Relaxed structures: TiTaSi4

Biaxial strain was applied to TiTaSi4 in the (001) plane. Positive strain is tensile. Indices refer to the conventional cell of the ordered crystal (F222). The atoms and the rest of the lattice relaxed, so that the only stress is the imposed one.

TiTaSi4 (F222), -1.5% biaxial strain in the (001) plane, relaxed in PBE (GPAW):
{"group": "F222", "cell": {"a": 4.747, "b": 8.21, "c": 8.698}, "sites": [["Si", "8f", 0, 0.1549, 0], ["Si", "8i", 0.25, 0.0889, 0.25], ["Ta", "4d", 0.25, 0.25, 0.75], ["Ti", "4b", 0, 0, 0.5]]}

TiTaSi4 (F222), -3% biaxial strain in the (001) plane, relaxed in PBE (GPAW):
{"group": "F222", "cell": {"a": 4.674, "b": 8.085, "c": 8.754}, "sites": [["Si", "8f", 0, 0.1555, 0], ["Si", "8i", 0.25, 0.0886, 0.25], ["Ta", "4d", 0.25, 0.25, 0.75], ["Ti", "4b", 0, 0, 0.5]]}

TiTaSi4 (F222), -4.5% biaxial strain in the (001) plane, relaxed in PBE (GPAW):
{"group": "F222", "cell": {"a": 4.602, "b": 7.96, "c": 8.817}, "sites": [["Si", "8f", 0, 0.1562, 0], ["Si", "8i", 0.25, 0.0883, 0.25], ["Ta", "4d", 0.25, 0.25, 0.75], ["Ti", "4b", 0, 0, 0.5]]}

TiTaSi4 (F222), -4.5% biaxial strain in the (001) plane, other dimensions held, relaxed in PBE (GPAW):
{"group": "F222", "cell": {"a": 4.602, "b": 7.96, "c": 8.645}, "sites": [["Si", "8f", 0, 0.1563, 0], ["Si", "8i", 0.25, 0.0881, 0.25], ["Ta", "4d", 0.25, 0.25, 0.75], ["Ti", "4b", 0, 0, 0.5]]}
